Relaxed structures: Rb2PdTe2

Biaxial strain was applied to Rb2PdTe2 in the (001) plane. Positive strain is tensile. Indices refer to the conventional cell of the ordered crystal (Immm). The atoms and the rest of the lattice relaxed, so that the only stress is the imposed one.

Rb2PdTe2 (Immm), -1.5% biaxial strain in the (001) plane, relaxed in LDA (GPAW):
{"group": "Immm", "cell": {"a": 3.906, "b": 7.716, "c": 10.536}, "sites": [["Pd", "2a", 0, 0, 0], ["Rb", "4j", 0, 0.5, 0.2023], ["Te", "4h", 0, 0.2779, 0.5]]}

Rb2PdTe2 (Immm), +1.5% biaxial strain in the (001) plane, relaxed in LDA (GPAW):
{"group": "Immm", "cell": {"a": 4.025, "b": 7.951, "c": 10.326}, "sites": [["Pd", "2a", 0, 0, 0], ["Rb", "4j", 0, 0.5, 0.1956], ["Te", "4h", 0, 0.2881, 0.5]]}

Rb2PdTe2 (Immm), +3% biaxial strain in the (001) plane, relaxed in LDA (GPAW):
{"group": "Immm", "cell": {"a": 4.084, "b": 8.069, "c": 10.236}, "sites": [["Pd", "2a", 0, 0, 0], ["Rb", "4j", 0, 0.5, 0.193], ["Te", "4h", 0, 0.2927, 0.5]]}

Rb2PdTe2 (Immm), +3% biaxial strain in the (001) plane, other dimensions held, relaxed in LDA (GPAW):
{"group": "Immm", "cell": {"a": 4.084, "b": 8.069, "c": 10.427}, "sites": [["Pd", "2a", 0, 0, 0], ["Rb", "4j", 0, 0.5, 0.1948], ["Te", "4h", 0, 0.2925, 0.5]]}
